Relaxed structures: SnGe3S2Se2

In a sheet of SnGe3S2Se2, every Ge atom was replaced by Zn or Pb. Each began in the structure of SnGe3S2Se2, and the atoms and the in-plane lattice relaxed within its symmetry.

A sheet of SnGe3S2Se2, relaxed in PBE:
8
Lattice="4.3391 0 0 0 7.8627 0 0 0 15.879" pbc="T T F"
Sn 3.85 0 6.611
Ge 3.725 3.931 6.808
S 2.074 2.045 6.89
S 2.074 5.818 6.89
Se 4.303 0 9.293
Ge 1.716 1.98 9.265
Se 4.26 3.931 9.308
Ge 1.716 5.882 9.265

A sheet of SnZn3S2Se2, unstable to distortion according to a learned potential, relaxed in PBE:
8
Lattice="3.8485 0 0 0 7.4719 0 0 0 15.7435" pbc="T T F"
Sn 3.429 0 6.499
S 1.712 2.126 6.579
S 1.712 5.346 6.579
Zn 3.548 3.736 7.123
Zn 1.674 1.898 8.936
Zn 1.674 5.574 8.936
Se 3.198 0 9.368
Se 0.24 3.736 9.678

A sheet of SnPb3S2Se2, relaxed in PBE:
8
Lattice="4.4165 0 0 0 8.5696 0 0 0 16.0959" pbc="T T F"
Sn 3.819 0 6.713
Pb 3.983 4.285 6.737
S 2.073 2.125 6.848
S 2.073 6.445 6.848
Se 4.197 0 9.432
Pb 1.893 2.14 9.535
Pb 1.893 6.43 9.535
Se 4.209 4.285 9.554
